MgSeO4 (Pmn21)

MgSeO4 was modelled from CdSO4 (Pmn21) by replacing S by Se, then replacing Cd by Mg.

Method
We optimised the atoms and lattice with plane-wave r2SCAN in VASP, keeping the symmetry. We then ran the hybrid PBE0@PBE (GPAW) on the result. For comparison we relaxed it with PBEsol (GPAW) and the machine-learned potential MACE-MPA-0+D3(BJ).

Computing times, on virtual CPUs of a shared Intel Xeon server
Method | k-points | One run
r2SCAN (VASP) | 4×5×5 | not given
r2SCAN (GPAW) | 4×5×5 | 8.1 min on 8 CPUs
PBEsol (GPAW) | 4×5×5 | 2.9 min on 2 CPUs
r2SCAN+rVV10 (VASP) | 4×5×5 | not given
PBE0@PBE (GPAW) | 2×3×3 | 2.5 min on 2 CPUs
MACE-MPA-0+D3(BJ) | n/a | under 1 s on 1 CPU
One run is the wall time to compute the 12-atom cell from scratch, at fixed geometry with those k-points, plus any analysis of its bands, orbitals and charges, which differs between methods.

The PBE0@PBE k-mesh misses a band edge, which was reached by a step of 0.08 eV along the r2SCAN bands.

Structure
The crystal is orthorhombic (Pmn21). Its primitive cell in POSCAR format:
MgSeO4
1.0
5.9693 0 0
0 4.9235 0
0 0 4.7813
O Se Mg
8 2 2
Direct
0.7858 0.8284 0.5896
0.7142 0.1716 0.0896
0.2858 0.1716 0.0896
0.2142 0.8284 0.5896
0 0.3433 0.6188
0.5 0.6567 0.1188
0 0.6882 0.0692
0.5 0.3118 0.5692
0.5 0.3448 0.229
0 0.6552 0.729
0.5 0.9419 0.7994
0 0.0581 0.2994

Mg has 6 O at 2.06 to 2.20 Å; Se has 4 O at 1.62 to 1.68 Å.

Properties
Property | r2SCAN | PBE0@PBE | PBEsol | MACE-MPA-0+D3(BJ)
Band gap (eV) | 4.01 | 6.15 | 3.18 | n/a
Formation energy (eV/atom) | −1.563 | n/a | −1.429 | −1.618
Volume per atom (Å³) | 11.71 | n/a | 11.87 | 12.09
Bulk modulus (GPa) | n/a | n/a | 70 | 81
Harmonic-mean electron mass (m_e) | 0.511 | n/a | 0.488 | n/a
Harmonic-mean hole mass (m_e) | 2.40 | n/a | 2.37 | n/a

In r2SCAN the gap is indirect; the valence edge is mainly O p; the conduction edge is mainly O p, O s and Se s.

Stability
At 0 K, PBEsol finds no imaginary vibration at the zone centre.